Relaxed structures: Ba2ZrSnO6

In Ba2ZrSnO6, one Zr atom in 4 was replaced by Nb or Bi. All runs used one cell of 40 atoms, in which the atoms and the lattice relaxed.

Nb substituting for Zr in Ba2ZrSnO6 (P4/mmm), 1 in 4, relaxed in r2SCAN (VASP):
{"group": "I4/mmm", "cell": {"a": 8.354, "c": 16.69}, "sites": [["Ba", "16m", 0.2492, 0.2492, 0.3729], ["Nb", "2a", 0, 0, 0], ["O", "4e", 0, 0, 0.1193], ["O", "4e", 0, 0, 0.3746], ["O", "8g", 0, 0.5, 0.1245], ["O", "8i", 0, 0.2423, 0], ["O", "8j", 0, 0.2508, 0.5], ["O", "16n", 0, 0.2495, 0.2481], ["Sn", "4d", 0, 0.5, 0.25], ["Sn", "4e", 0, 0, 0.2496], ["Zr", "2b", 0, 0, 0.5], ["Zr", "4c", 0, 0.5, 0]]}

Nb substituting for Zr in Ba2ZrSnO6 (P4/mmm), 1 in 4, relaxed in PBEsol (VASP):
{"group": "I4/mmm", "cell": {"a": 8.318, "c": 16.612}, "sites": [["Ba", "16m", 0.2492, 0.2492, 0.3731], ["Nb", "2a", 0, 0, 0], ["O", "4e", 0, 0, 0.1191], ["O", "4e", 0, 0, 0.3749], ["O", "8g", 0, 0.5, 0.1242], ["O", "8i", 0, 0.2424, 0], ["O", "8j", 0, 0.2508, 0.5], ["O", "16n", 0, 0.2495, 0.2479], ["Sn", "4d", 0, 0.5, 0.25], ["Sn", "4e", 0, 0, 0.2495], ["Zr", "2b", 0, 0, 0.5], ["Zr", "4c", 0, 0.5, 0]]}

Bi substituting for Zr in Ba2ZrSnO6 (P4/mmm), 1 in 4, spin-polarized, relaxed in r2SCAN (VASP):
{"group": "I4/mmm", "cell": {"a": 8.409, "c": 16.714}, "sites": [["Ba", "16m", 0.2494, 0.2494, 0.3723], ["Bi", "2a", 0, 0, 0], ["O", "4e", 0, 0, 0.1315], ["O", "4e", 0, 0, 0.3743], ["O", "8g", 0, 0.5, 0.1268], ["O", "8i", 0, 0.2576, 0], ["O", "8j", 0, 0.2496, 0.5], ["O", "16n", 0, 0.2504, 0.2518], ["Sn", "4d", 0, 0.5, 0.25], ["Sn", "4e", 0, 0, 0.2525], ["Zr", "2b", 0, 0, 0.5], ["Zr", "4c", 0, 0.5, 0]]}

Bi substituting for Zr in Ba2ZrSnO6 (P4/mmm), 1 in 4, spin-polarized, relaxed in PBEsol (VASP) (doubtful):
{"group": "I4/mmm", "cell": {"a": 8.375, "c": 16.639}, "sites": [["Ba", "16m", 0.2491, 0.2491, 0.3724], ["Bi", "2a", 0, 0, 0], ["O", "4e", 0, 0, 0.1312], ["O", "4e", 0, 0, 0.3748], ["O", "8g", 0, 0.5, 0.1263], ["O", "8i", 0, 0.2577, 0], ["O", "8j", 0, 0.2496, 0.5], ["O", "16n", 0, 0.2504, 0.2521], ["Sn", "4d", 0, 0.5, 0.25], ["Sn", "4e", 0, 0, 0.2525], ["Zr", "2b", 0, 0, 0.5], ["Zr", "4c", 0, 0.5, 0]]}
